Relaxed structures: Re2Se3S

Biaxial strain was applied to a sheet of Re2Se3S in its plane. Positive strain is tensile. Only the atoms relaxed in the strained cells.

A sheet of Re2Se3S, relaxed in PBEsol (GPAW):
12
Lattice="5.797 -3.1799 0 0.0078 6.5011 0 0 0 16.7286" pbc="T T F"
Se 3.82 3.276 6.463
Se 4.122 0.128 6.671
Se 0.951 1.586 6.918
S 1.167 5.001 7.293
Re 4.543 -1.75 8.297
Re 4.728 1.929 8.337
Re 2.434 0.268 8.423
Re 2.275 3.114 8.377
Se 0.033 3.208 9.64
Se 0.226 0.133 9.821
S 3.174 1.766 10.063
Se 2.896 4.898 10.068

A sheet of Re2Se3S, -1.5% biaxial strain in its plane, relaxed in PBEsol (GPAW):
12
Lattice="5.7101 -3.1322 0 0.0077 6.4036 0 0 0 16.7286" pbc="T T F"
Se 3.763 3.23 6.448
Se 4.06 0.126 6.649
Se 0.935 1.563 6.894
S 1.145 4.925 7.265
Re 4.478 -1.719 8.3
Re 4.66 1.897 8.337
Re 2.395 0.26 8.421
Re 2.238 3.069 8.377
Se 0.037 3.162 9.67
Se 0.226 0.128 9.843
S 3.126 1.737 10.079
Se 2.853 4.825 10.09

A sheet of Re2Se3S, -0.75% biaxial strain in its plane, relaxed in PBEsol (GPAW):
12
Lattice="5.7536 -3.156 0 0.0078 6.4523 0 0 0 16.7286" pbc="T T F"
Se 3.791 3.253 6.455
Se 4.092 0.127 6.66
Se 0.943 1.574 6.906
S 1.157 4.963 7.279
Re 4.51 -1.734 8.299
Re 4.694 1.913 8.337
Re 2.415 0.264 8.422
Re 2.257 3.091 8.377
Se 0.035 3.185 9.655
Se 0.227 0.13 9.832
S 3.15 1.751 10.071
Se 2.874 4.861 10.079

A sheet of Re2Se3S, +0.75% biaxial strain in its plane, relaxed in PBEsol (GPAW):
12
Lattice="5.8405 -3.2037 0 0.0079 6.5498 0 0 0 16.7286" pbc="T T F"
Se 3.849 3.299 6.471
Se 4.153 0.129 6.682
Se 0.96 1.597 6.929
S 1.178 5.039 7.305
Re 4.577 -1.765 8.297
Re 4.762 1.945 8.337
Re 2.453 0.272 8.423
Re 2.294 3.136 8.377
Se 0.031 3.231 9.626
Se 0.225 0.135 9.81
S 3.198 1.78 10.055
Se 2.919 4.935 10.058

A sheet of Re2Se3S, +1.5% biaxial strain in its plane, relaxed in PBEsol (GPAW):
12
Lattice="5.884 -3.2276 0 0.0079 6.5986 0 0 0 16.7286" pbc="T T F"
Se 3.879 3.322 6.48
Se 4.182 0.129 6.693
Se 0.97 1.609 6.94
S 1.189 5.077 7.318
Re 4.61 -1.78 8.296
Re 4.797 1.961 8.337
Re 2.471 0.276 8.424
Re 2.312 3.159 8.377
Se 0.03 3.254 9.613
Se 0.224 0.137 9.8
S 3.221 1.794 10.046
Se 2.942 4.972 10.047
